Relaxed structures: GeSi7

Biaxial strain was applied to GeSi7 in the (001) plane. Positive strain is tensile. The atoms and the rest of the lattice relaxed, so that the only stress is the imposed one.

GeSi7 (P-43m), -0.75% biaxial strain in the (001) plane, relaxed in PBEsol (Quantum ESPRESSO):
{"group": "P-42m", "cell": {"a": 5.417, "c": 5.491}, "sites": [["Ge", "1a", 0, 0, 0], ["Si", "1d", 0.5, 0.5, 0], ["Si", "2f", 0, 0.5, 0.5], ["Si", "4n", 0.2526, 0.2526, 0.7475]]}

GeSi7 (P-43m), -1.5% biaxial strain in the (001) plane, relaxed in PBEsol (Quantum ESPRESSO):
{"group": "P-42m", "cell": {"a": 5.376, "c": 5.522}, "sites": [["Ge", "1a", 0, 0, 0], ["Si", "1d", 0.5, 0.5, 0], ["Si", "2f", 0, 0.5, 0.5], ["Si", "4n", 0.2526, 0.2526, 0.7475]]}

GeSi7 (P-43m), -2.25% biaxial strain in the (001) plane, relaxed in PBEsol (Quantum ESPRESSO):
{"group": "P-42m", "cell": {"a": 5.335, "c": 5.554}, "sites": [["Ge", "1a", 0, 0, 0], ["Si", "1d", 0.5, 0.5, 0], ["Si", "2f", 0, 0.5, 0.5], ["Si", "4n", 0.2527, 0.2527, 0.7475]]}

GeSi7 (P-43m), -2.25% biaxial strain in the (001) plane, other dimensions held, relaxed in PBEsol (Quantum ESPRESSO):
{"group": "P-42m", "cell": {"a": 5.335, "c": 5.458}, "sites": [["Ge", "1a", 0, 0, 0], ["Si", "1d", 0.5, 0.5, 0], ["Si", "2f", 0, 0.5, 0.5], ["Si", "4n", 0.2526, 0.2526, 0.7475]]}
